Monoclinic WSn3S5Se3 from first principles

The starting structure is that of SnS2 (Fd-3m), with 1/4 of the Sn replaced by W and 3/8 of the S replaced by Se in one ordered arrangement.

How was it computed?
Structure relaxed by r2SCAN in the program VASP. Relaxed separately: PBEsol (VASP) and the machine-learned potential SevenNet-0.

Computing times, on virtual CPUs of a shared Intel Xeon server
Method | k-points | One run
r2SCAN (VASP) | 5×5×6 | not given
r2SCAN (GPAW) | 5×5×6 | 6.8 min on 8 CPUs
PBEsol (VASP) | 5×5×6 | not given
mBEEF (VASP) | 5×5×6 | not given
HSE06 (VASP) | 3×3×3 | not given
SevenNet-0 | n/a | under 1 s on 1 CPU
One run is the wall time to compute the 12-atom cell from scratch, at fixed geometry with those k-points, plus any analysis of its bands, orbitals and charges, which differs between methods.

The formation energy's elemental references include the S8 molecule. The density of states is a broadened average over interpolated bands, and can be 20% or more from the value at the Fermi level itself.

What does the calculation predict?
Property | Method and value
Formation energy (eV/atom) | r2SCAN gives −0.420, PBEsol gives −0.369, SevenNet-0 gives −0.421
Volume per atom (Å³) | r2SCAN gives 24.75, PBEsol gives 24.01, SevenNet-0 gives 25.06
Bulk modulus (GPa) | SevenNet-0 gives 27
Density of states within 0.4 eV of E_F (states/eV per atom) | r2SCAN gives 0.38, PBEsol gives 0.42

It has no band gap in r2SCAN.

What is known of its stability?
At 0 K, SevenNet-0 finds no imaginary vibration at the zone centre.

Where are the atoms?
The crystal is monoclinic (Cm). Its primitive cell in fractional coordinates:
a, b, c = 7.462, 7.462, 7.377 Å; α, β, γ = 119.16°, 119.16°, 61.35°
S 0.156 0.5996 0.3949
S 0.5996 0.156 0.3949
S 0.5967 0.1455 0.8498
S 0.1281 0.1281 0.8776
S 0.1455 0.5967 0.8498
Se 0.6135 0.6135 0.8834
Se 0.6343 0.6343 0.3755
Se 0.1294 0.1294 0.3719
Sn 0.8759 0.379 0.6373
Sn 0.3768 0.3768 0.1196
Sn 0.379 0.8759 0.6373
W 0.3652 0.3652 0.608